Relaxed structures: InGaAl2Sb4

In InGaAl2Sb4, a fraction x of the Al atoms was replaced by B. Every composition used one cell of 8 atoms with 2 of these sites, and the atoms and the lattice relaxed.

InGaAl2Sb4 (Amm2), relaxed in LDA (CP2K):
{"group": "Amm2", "cell": {"a": 4.37, "b": 8.751, "c": 12.348}, "sites": [["Al", "4d", 0, 0.2491, 0.2501], ["Ga", "2b", 0.5, 0, 0.9997], ["In", "2b", 0.5, 0, 0.4997], ["Sb", "2a", 0, 0, 0.124], ["Sb", "2a", 0, 0, 0.6342], ["Sb", "4e", 0.5, 0.2417, 0.8712]]}

InGaAlBSb4 (Pm), relaxed in LDA (CP2K):
{"group": "Pm", "cell": {"a": 7.303, "b": 4.189, "c": 7.381, "beta": 109.79}, "sites": [["Al", "1a", 0.9985, 0, 0.5021], ["B", "1a", 0.497, 0, 0.0008], ["Ga", "1b", 0.0007, 0.5, 0.0011], ["In", "1b", 0.5053, 0.5, 0.5047], ["Sb", "1a", 0.1534, 0, 0.886], ["Sb", "1a", 0.6204, 0, 0.3317], ["Sb", "1b", 0.1135, 0.5, 0.371], ["Sb", "1b", 0.6112, 0.5, 0.9025]]}

InGaB2Sb4 (Amm2), relaxed in r2SCAN (our DFT code):
{"group": "Amm2", "cell": {"a": 4.044, "b": 8.11, "c": 11.996}, "sites": [["B", "4d", 0, 0.249, 0.7501], ["Ga", "2b", 0.5, 0, 0.9988], ["In", "2b", 0.5, 0, 0.5004], ["Sb", "2a", 0, 0, 0.1403], ["Sb", "2a", 0, 0, 0.6511], ["Sb", "4e", 0.5, 0.2439, 0.8545]]}
